Relaxed structures: Sc4CuZnGa2

In Sc4CuZnGa2, every Sc atom was replaced by Mg, Y or Zr. Each began in the structure of Sc4CuZnGa2, and the atoms and the lattice relaxed within its symmetry.

Sc4CuZnGa2 (R-3m), relaxed in PBEsol (VASP):
{"group": "R-3m", "cell": {"a": 4.648, "c": 22.779}, "sites": [["Cu", "3a", 0, 0, 0], ["Ga", "6c", 0, 0, 0.2493], ["Sc", "6c", 0, 0, 0.1232], ["Sc", "6c", 0, 0, 0.3733], ["Zn", "3b", 0, 0, 0.5]]}

Mg4CuZnGa2 (R-3m), unstable to distortion according to a learned potential, relaxed in PBEsol (VASP):
{"group": "R-3m", "cell": {"a": 4.599, "c": 22.597}, "sites": [["Cu", "3a", 0, 0, 0], ["Ga", "6c", 0, 0, 0.25], ["Mg", "6c", 0, 0, 0.1227], ["Mg", "6c", 0, 0, 0.373], ["Zn", "3b", 0, 0, 0.5]]}

Y4CuZnGa2 (R-3m), relaxed in PBEsol (VASP):
{"group": "R-3m", "cell": {"a": 4.957, "c": 24.318}, "sites": [["Cu", "3a", 0, 0, 0], ["Ga", "6c", 0, 0, 0.2487], ["Y", "6c", 0, 0, 0.1231], ["Y", "6c", 0, 0, 0.3732], ["Zn", "3b", 0, 0, 0.5]]}

Zr4CuZnGa2 (R-3m), relaxed in PBEsol (VASP):
{"group": "R-3m", "cell": {"a": 4.654, "c": 22.811}, "sites": [["Cu", "3a", 0, 0, 0], ["Ga", "6c", 0, 0, 0.251], ["Zn", "3b", 0, 0, 0.5], ["Zr", "6c", 0, 0, 0.1243], ["Zr", "6c", 0, 0, 0.3744]]}

Y4CuZnGa2 (R-3m), held on the lattice of Sc4CuZnGa2, relaxed in r2SCAN (VASP):
{"group": "R-3m", "cell": {"a": 4.691, "c": 22.986}, "sites": [["Cu", "3a", 0, 0, 0], ["Ga", "6c", 0, 0, 0.2481], ["Y", "6c", 0, 0, 0.1228], ["Y", "6c", 0, 0, 0.3729], ["Zn", "3b", 0, 0, 0.5]]}

Y4CuZnGa2 (R-3m), held on the lattice of Sc4CuZnGa2, relaxed in PBEsol (VASP):
{"group": "R-3m", "cell": {"a": 4.648, "c": 22.779}, "sites": [["Cu", "3a", 0, 0, 0], ["Ga", "6c", 0, 0, 0.2479], ["Y", "6c", 0, 0, 0.123], ["Y", "6c", 0, 0, 0.373], ["Zn", "3b", 0, 0, 0.5]]}
